Computed properties of LaFeSe3 (Pnma)

This crystal was derived from LaFeO3 (Pnma) by replacing O by Se.

How was it computed?
Structure relaxed by PBEsol in the program VASP. Also run on that structure: the hybrid HSE06 (VASP), r2SCAN (VASP) and MS-B86bl (VASP).

Computing times, on virtual CPUs of a shared Intel Xeon server
Method | k-points | One run
PBEsol (VASP) | 5×3×5 | 3.6 min on 16 CPUs
r2SCAN (VASP) | 5×3×5 | 38 min on 12 CPUs
MS-B86bl (VASP) | 5×3×5 | 29 min on 12 CPUs
HSE06 (VASP) | 3×2×3 | 65 min on 16 CPUs
One run is the wall time to compute the 20-atom cell from scratch, at fixed geometry with those k-points, plus any analysis of its bands, orbitals and charges, which differs between methods.

A machine-learned potential finds that this structure, once disturbed, distorts and gains at least 5 meV per atom. MS-B86bl is a meta-GGA “made simple”, meant for molecules on metals. The density of states is a broadened average over interpolated bands, and can be 20% or more from the value at the Fermi level itself. Bulk LaFeSe3 was computed with parallel spins. At its relaxed geometry under PBEsol, one antiparallel start ends about 70 meV per magnetic atom higher, and no other order was tried.

Where are the atoms?
data_LaFeSe3
_symmetry_space_group_name_H-M 'Pnma'
_symmetry_Int_Tables_number 62
_cell_length_a 7.277
_cell_length_b 9.58
_cell_length_c 6.126
_cell_angle_alpha 90
_cell_angle_beta 90
_cell_angle_gamma 90
loop_
_atom_site_label
_atom_site_fract_x
_atom_site_fract_y
_atom_site_fract_z
Se1 0.0072 0.75 0.0885
Se2 0.3107 0.0357 0.165
Fe1 0 0 0
La1 0.1053 0.25 0.4315

What does the calculation predict?
Property | Method and value
Formation energy (eV/atom) | PBEsol gives −1.067
Spin moment per atom (μB) | PBEsol gives 0.53, HSE06 gives 0.61, r2SCAN gives 0.64, MS-B86bl gives 0.55
Volume per atom (Å³) | PBEsol gives 21.35
Density of states within 0.4 eV of E_F (states/eV per atom) | PBEsol gives 0.82, r2SCAN gives 0.47, MS-B86bl gives 0.44

It has no band gap in PBEsol, and the states at the Fermi level are mainly Fe d. PBEsol+DMFT in the program w2dynamics has no result, as it moved more charge than its fixed density allows.